Relaxed structures: CsRbNa2Se2

In CsRbNa2Se2, every Cs atom was replaced by Li or K. Each began in the structure of CsRbNa2Se2, and the atoms and the lattice relaxed within its symmetry.

LiRbNa2Se2 (P4mm), unstable to distortion according to a learned potential, relaxed in PBEsol (VASP):
{"group": "P4mm", "cell": {"a": 4.752, "c": 7.266}, "sites": [["Li", "1a", 0, 0, 0.0475], ["Na", "2c", 0, 0.5, 0.6462], ["Rb", "1b", 0.5, 0.5, 0.2925], ["Se", "1a", 0, 0, 0.3962], ["Se", "1b", 0.5, 0.5, 0.8583]]}
